Crystal record: La4Po3Te (Pm-3m)

La4Po3Te was built from TmPo (Fm-3m) by replacing Tm by La, then replacing 25% of the Po by Te in an ordered pattern.

How was it computed?
We optimised the atoms and lattice with plane-wave r2SCAN in our DFT code, keeping the symmetry. For comparison we relaxed it with the hybrid HSE06 (our DFT code) and PBEsol (our DFT code).

Computing times, on virtual CPUs of a shared AMD EPYC server
Method | k-points | One run
r2SCAN (our DFT code) | 6×6×6 | 87 s on 1 CPU
PBEsol (our DFT code) | 6×6×6 | 84 s on 1 CPU
LAK (VASP) | 6×6×6 | not given
HSE06 (our DFT code) | 5×5×5 | 79 s on 12 CPUs
One run is the wall time to compute the 8-atom cell from scratch, at fixed geometry with those k-points, plus any analysis of its bands, orbitals and charges, which differs between methods.

r2SCAN: This metal's shear constants change too much with the k-mesh or smearing to give. Spin-orbit coupling splits the 6p bands of Po by 2 eV or more, so the gaps, masses and densities of states of a method without it are rough. HSE06 tends to make a metal's bands too wide and its moments too large, so a GGA is often nearer to measurement. The density of states is a broadened average over interpolated bands, and can be 20% or more from the value at the Fermi level itself.

Where are the atoms?
The crystal is cubic, Pm-3m (No. 221), with a = 6.609 Å. Its sites are La 1b (1/2, 1/2, 1/2), 3d (0, 0, 1/2); Te 1a (0, 0, 0); Po 3c (0, 1/2, 1/2).

What does the calculation predict?
Method | Formation energy (eV/atom) | Volume per atom (Å³) | Bulk modulus (GPa) | Density of states within 0.4 eV of E_F (states/eV per atom)
r2SCAN | −1.572 | 36.09 | 53 | 0.72
HSE06 | −1.554 | 35.46 | 55 | 0.66
PBEsol | −1.337 | 34.41 | 57 | 0.72

It has no band gap in r2SCAN, and the states at the Fermi level are mainly La d. It has none in HSE06 either.

What is known of its stability?
At 0 K, PBEsol finds no imaginary vibration at the zone centre, though the machine-learned potential PET-MAD-S 1.6 finds it unstable, with imaginary vibration at the zone centre (down to 69i cm⁻¹). Its r2SCAN energy of mixing from LaPo and LaTe in the Fm-3m structure is +6 meV/atom.